Relaxed structures: HfZn2

In HfZn2, every Hf atom was replaced by Ti, Y or Zr. Each began in the structure of HfZn2, and the atoms and the lattice relaxed within its symmetry.

HfZn2 (Fd-3m), relaxed in rev-vdW-DF2 (VASP):
{"group": "Fd-3m", "origin": 2, "cell": {"a": 7.291}, "sites": [["Hf", "8b", 0.125, 0.125, 0.625], ["Zn", "16c", 0, 0, 0]]}

HfZn2 (Fd-3m), relaxed in LDA (SIESTA):
{"group": "Fd-3m", "origin": 2, "cell": {"a": 7.099}, "sites": [["Hf", "8b", 0.125, 0.125, 0.625], ["Zn", "16c", 0, 0, 0]]}

TiZn2 (Fd-3m), spin-polarized, relaxed in rev-vdW-DF2 (VASP):
{"group": "Fd-3m", "origin": 2, "cell": {"a": 7.091}, "sites": [["Ti", "8b", 0.125, 0.125, 0.625], ["Zn", "16c", 0, 0, 0]]}

TiZn2 (Fd-3m), spin-polarized, relaxed in r2SCAN (our DFT code):
{"group": "Fd-3m", "origin": 2, "cell": {"a": 7.076}, "sites": [["Ti", "8b", 0.125, 0.125, 0.625], ["Zn", "16c", 0, 0, 0]]}

TiZn2 (Fd-3m), spin-polarized, relaxed in LDA (SIESTA):
{"group": "Fd-3m", "origin": 2, "cell": {"a": 6.939}, "sites": [["Ti", "8b", 0.125, 0.125, 0.625], ["Zn", "16c", 0, 0, 0]]}

YZn2 (Fd-3m), relaxed in rev-vdW-DF2 (VASP):
{"group": "Fd-3m", "origin": 2, "cell": {"a": 7.67}, "sites": [["Y", "8b", 0.125, 0.125, 0.625], ["Zn", "16c", 0, 0, 0]]}

YZn2 (Fd-3m), relaxed in LDA (SIESTA):
{"group": "Fd-3m", "origin": 2, "cell": {"a": 7.429}, "sites": [["Y", "8b", 0.125, 0.125, 0.625], ["Zn", "16c", 0, 0, 0]]}

ZrZn2 (Fd-3m), relaxed in rev-vdW-DF2 (VASP):
{"group": "Fd-3m", "origin": 2, "cell": {"a": 7.346}, "sites": [["Zn", "16c", 0, 0, 0], ["Zr", "8b", 0.125, 0.125, 0.625]]}

ZrZn2 (Fd-3m), relaxed in LDA (SIESTA):
{"group": "Fd-3m", "origin": 2, "cell": {"a": 7.161}, "sites": [["Zn", "16c", 0, 0, 0], ["Zr", "8b", 0.125, 0.125, 0.625]]}

YZn2 (Fd-3m), held on the lattice of HfZn2, relaxed in PBEsol (our DFT code):
{"group": "Fd-3m", "origin": 2, "cell": {"a": 7.232}, "sites": [["Y", "8b", 0.125, 0.125, 0.625], ["Zn", "16c", 0, 0, 0]]}

YZn2 (Fd-3m), held on the lattice of HfZn2, relaxed in rev-vdW-DF2 (VASP):
{"group": "Fd-3m", "origin": 2, "cell": {"a": 7.291}, "sites": [["Y", "8b", 0.125, 0.125, 0.625], ["Zn", "16c", 0, 0, 0]]}

YZn2 (Fd-3m), held on the lattice of HfZn2, relaxed in r2SCAN (our DFT code):
{"group": "Fd-3m", "origin": 2, "cell": {"a": 7.282}, "sites": [["Y", "8b", 0.125, 0.125, 0.625], ["Zn", "16c", 0, 0, 0]]}

YZn2 (Fd-3m), held on the lattice of HfZn2, relaxed in LDA (SIESTA):
{"group": "Fd-3m", "origin": 2, "cell": {"a": 7.1}, "sites": [["Y", "8b", 0.125, 0.125, 0.625], ["Zn", "16c", 0, 0, 0]]}
